NbV3Cr2Co2 (I4mm)

This crystal was built from V2CrCo (P4/mmm) by replacing 25% of the V by Nb in an ordered pattern.

Method
r2SCAN: meta-GGA DFT (our DFT code), gave the structure
PBEsol: plane-wave DFT (our DFT code), relaxed for itself
PET-OMat-S: machine-learned potential, relaxed for itself
LDA: plane-wave DFT (VASP), at the r2SCAN geometry

Computing times, on virtual CPUs of a shared AMD EPYC server
Method | k-points | One run
r2SCAN (our DFT code) | 9×9×9 | 3.7 min on 1 CPU
PBEsol (our DFT code) | 9×9×9 | 2.5 min on 1 CPU
LDA (VASP) | 9×9×9 | not given
r2SCAN+rVV10 (our DFT code) | 9×9×9 | 2.2 min on 1 CPU
PET-OMat-S | n/a | under 1 s on 1 CPU
PBEsol+DMFT (w2dynamics) | 10×10×10 | not given
One run is the wall time to compute the 8-atom cell from scratch, at fixed geometry with those k-points, plus any analysis of its bands, orbitals and charges, which differs between methods. DMFT's k-points and times are for primitive cells, which can have fewer atoms, and one run covers its bands and all the iterations of its loop.

r2SCAN tends to overstate a metal's moments. The density of states is a broadened average over interpolated bands, and can be 20% or more from the value at the Fermi level itself. The spins were started parallel, and another order may lie lower.

Structure
The crystal is tetragonal, I4mm (No. 107), with a = 4.197 Å, c = 11.697 Å. Its sites are Nb 2a (0, 0, 0.1273); V 2a (0, 0, 0.6224), 2a (0, 0, 0.3786), 2a (0, 0, 0.8737); Cr 4b (0, 1/2, 0.4953); Co 4b (0, 1/2, 0.2538).

Properties
Property | Method and value
Formation energy (eV/atom) | PBEsol gives −0.076, PET-OMat-S gives −0.058
Spin moment per atom (μB) | PBEsol gives 0.21, LDA gives 0.00
Volume per atom (Å³) | PBEsol gives 12.33, PET-OMat-S gives 12.83
Bulk modulus (GPa) | PBEsol gives 224, PET-OMat-S gives 193
Density of states within 0.4 eV of E_F (states/eV per atom) | PBEsol gives 1.02, LDA gives 1.20
Shear modulus (GPa) | PBEsol gives 67, PET-OMat-S gives 58
Debye temperature from elasticity (K) | PBEsol gives 424, PET-OMat-S gives 396

Dynamical mean-field theory (PBEsol+DMFT in w2dynamics; U = 7.3 eV and J = 0.88 eV on Co d; U = 4.5 eV and J = 0.7 eV on Cr d; U = 3 eV and J = 0.48 eV on Nb d; U = 4.9 eV and J = 0.64 eV on V d) describes the paramagnet at 600 K. Such results depend on U and J. The paramagnet is a Fermi liquid. It has a mass enhancement of 1.5 and no large unscreened d moment.

Stability
At 0 K, PBEsol finds no imaginary vibration at the zone centre.